Computed properties of In3Ga5P2As6 (R3m)

The starting structure is that of GaAs (F-43m), with 3/8 of the Ga replaced by In and 1/4 of the As replaced by P in one ordered arrangement.

The geometry is from r2SCAN (our DFT code, 500 eV cutoff) under symmetry constraints. Single-point runs followed with G0W0@r2SCAN (VASP).

Computing times, on virtual CPUs of a shared AMD EPYC server
Method | k-points | One run
r2SCAN (our DFT code) | 6×6×6 | 2.3 min on 2 CPUs
mBEEF (VASP) | 6×6×6 | not given
r2SCAN+rVV10 (our DFT code) | 6×6×6 | 88 s on 2 CPUs
CAM-B3LYP (our DFT code) | 4×4×4 | 2.3 min on 8 CPUs
HSE06 (our DFT code) | 4×4×4 | 79 s on 6 CPUs
G0W0@r2SCAN (VASP) | 3×3×3 | not given
One run is the wall time to compute the 16-atom cell from scratch, at fixed geometry with those k-points, plus any analysis of its bands, orbitals and charges, which differs between methods. Semilocal runs correct the energies, forces and stresses of CAM-B3LYP (our DFT code) and HSE06 (our DFT code) for a coarse k-mesh, and a single run's time leaves them out.

The G0W0@r2SCAN gap is rough, as its basis and k-mesh aren't fully converged. The formation energy's elemental references include orthorhombic P.

The crystal is trigonal (R3m). Its primitive cell in POSCAR format:
In3Ga5P2As6
1.0
2.0419 -3.5366 0
2.0419 3.5366 0
-2.0419 1.1789 26.8203
P Ga As In
2 5 6 3
Direct
0.5708 0.2854 0.8562
0.314 0.657 0.971
0.9982 0.9991 0.9973
0.7455 0.3728 0.1183
0.4928 0.7464 0.2392
0.7546 0.8773 0.6319
0.2551 0.6276 0.8827
0.0593 0.0296 0.0889
0.8066 0.4033 0.2098
0.5535 0.7767 0.3302
0.3106 0.1553 0.4658
0.0683 0.5342 0.6025
0.8153 0.9076 0.7229
0.2455 0.1227 0.3682
0.0028 0.5014 0.5041
0.5073 0.2536 0.7609

Band gap (eV): r2SCAN gives 0.30, G0W0@r2SCAN gives 0.79
Formation energy (eV/atom): r2SCAN gives −0.393
Volume per atom (Å³): r2SCAN gives 24.21
Harmonic-mean electron mass (m_e): r2SCAN gives 0.039

In r2SCAN the valence edge is mainly As p; the conduction edge is mainly Ga s and As s. CAM-B3LYP typically makes a semiconductor's gap 2.5 eV too wide. The hybrid CAM-B3LYP in our DFT code disagrees on the band gap, giving 2.94 eV. The machine-learned potential MACE-MPA-0+D3(BJ) disagrees on the formation energy, giving −0.240 eV/atom. The tight-binding model GFN1-xTB has no result, as it failed a test of convergence.

At 0 K, r2SCAN finds no imaginary vibration at the zone centre.